Relaxed structures: TaPt3Ni

Films of TaPt3Ni with (001) faces were cut to different thicknesses. Each has the bulk's composition, and bare surfaces. Indices refer to the conventional cell of the ordered crystal (C2/c). The in-plane lattice was held at the bulk's, and all atoms relaxed.

TaPt3Ni (C2/c), relaxed in PBEsol:
{"group": "C2/c", "cell": {"a": 4.745, "b": 13.791, "c": 4.708, "beta": 109.61}, "sites": [["Ni", "4e", 0, 0.3505, 0.75], ["Pt", "4e", 0, 0.0549, 0.25], ["Pt", "4e", 0, 0.2524, 0.25], ["Pt", "4e", 0, 0.4473, 0.25], ["Ta", "4e", 0, 0.1508, 0.75]]}

The (001) surface of TaPt3Ni (C2/c), 4.4 Å film, relaxed in r2SCAN:
10
Lattice="7.3531 0.0164 0 -1.5466 4.495 0 0 0 15.2174" pbc="T T F"
Pt -0.563 4.22 6.089
Pt 6.186 1.535 6.418
Pt 3.609 0.588 6.519
Ni 1.315 2.425 6.567
Ta 4.292 3.429 6.863
Ta 0.483 4.08 8.354
Ni 5.007 0.589 8.65
Pt 2.713 2.425 8.698
Pt 0.136 1.479 8.8
Pt 5.339 3.289 9.129

The (001) surface of TaPt3Ni (C2/c), 4.4 Å film, relaxed in PBEsol:
10
Lattice="7.292 0.0002 0 -1.5436 4.4863 0 0 0 15.2174" pbc="T T F"
Pt -0.687 4.308 6.408
Pt 3.442 0.639 6.468
Pt 6.001 1.63 6.513
Ni 1.275 2.525 6.589
Ta 3.955 3.462 6.699
Ta 0.764 4.017 8.519
Ni 4.987 0.467 8.629
Pt 0.262 1.362 8.704
Pt 2.821 2.353 8.749
Pt 5.406 3.17 8.809

The (001) surface of TaPt3Ni (C2/c), 6.7 Å film, relaxed in r2SCAN:
15
Lattice="7.3531 0.0164 0 -1.5466 4.495 0 0 0 17.4347" pbc="T T F"
Pt 3.467 0.561 6.478
Pt 6.044 1.534 6.541
Pt -0.678 4.273 6.456
Ni 1.32 2.517 6.558
Ta 3.994 3.404 6.597
Ni 4.983 0.458 8.717
Pt 0.378 1.387 8.717
Pt 2.918 2.261 8.717
Pt 5.5 3.15 8.717
Ta 0.818 4.053 8.717
Ta 4.469 2.023 10.838
Pt 6.482 0.263 10.894
Ni 1.816 1.076 10.876
Pt -0.226 2.958 10.978
Pt 2.304 3.94 10.957

The (001) surface of TaPt3Ni (C2/c), 6.7 Å film, relaxed in PBEsol:
15
Lattice="7.292 0.0002 0 -1.5436 4.4863 0 0 0 17.4347" pbc="T T F"
Pt 3.426 0.59 6.497
Pt -0.697 4.283 6.465
Pt 5.999 1.549 6.551
Ni 1.293 2.53 6.569
Ta 3.939 3.407 6.597
Ni 4.948 0.449 8.717
Pt 0.358 1.378 8.717
Pt 2.885 2.248 8.717
Pt 5.447 3.129 8.717
Ta 0.805 4.041 8.717
Ta 4.43 1.982 10.837
Pt 6.454 0.228 10.883
Ni 1.804 1.046 10.865
Pt 2.291 3.887 10.938
Pt -0.23 2.925 10.97

The (001) surface of TaPt3Ni (C2/c), 8.9 Å film, relaxed in r2SCAN:
20
Lattice="7.3531 0.0164 0 -1.5466 4.495 0 0 0 19.6521" pbc="T T F"
Pt -0.701 4.289 6.439
Pt 3.454 0.59 6.461
Pt 6.038 1.573 6.557
Ni 1.277 2.514 6.552
Ta 3.967 3.413 6.611
Ta 0.808 4.016 8.626
Ni 4.966 0.449 8.674
Pt 0.352 1.334 8.75
Pt 2.886 2.239 8.71
Pt 5.456 3.13 8.739
Pt 6.485 0.182 10.902
Pt -0.166 2.881 10.913
Pt 2.404 3.772 10.942
Ni 1.871 1.067 10.978
Ta 4.482 1.996 11.026
Ta 1.324 2.598 13.041
Ni 4.013 3.497 13.1
Pt -0.747 4.439 13.095
Pt 3.383 0.927 13.191
Pt 5.992 1.722 13.213

The (001) surface of TaPt3Ni (C2/c), 8.9 Å film, relaxed in PBEsol:
20
Lattice="7.292 0.0002 0 -1.5436 4.4863 0 0 0 19.6521" pbc="T T F"
Pt 3.416 0.621 6.489
Pt -0.714 4.305 6.457
Pt 5.991 1.588 6.569
Ni 1.259 2.529 6.567
Ta 3.918 3.418 6.609
Ta 0.795 4.016 8.645
Ni 4.93 0.447 8.684
Pt 2.854 2.24 8.713
Pt 5.408 3.121 8.738
Pt 0.334 1.337 8.753
Pt 6.443 0.16 10.899
Pt -0.175 2.863 10.914
Pt 2.38 3.744 10.939
Ni 1.847 1.05 10.968
Ta 4.438 1.967 11.007
Ta 1.315 2.565 13.043
Ni 3.974 3.455 13.085
Pt -0.758 4.396 13.083
Pt 3.361 0.876 13.163
Pt 5.947 1.678 13.195
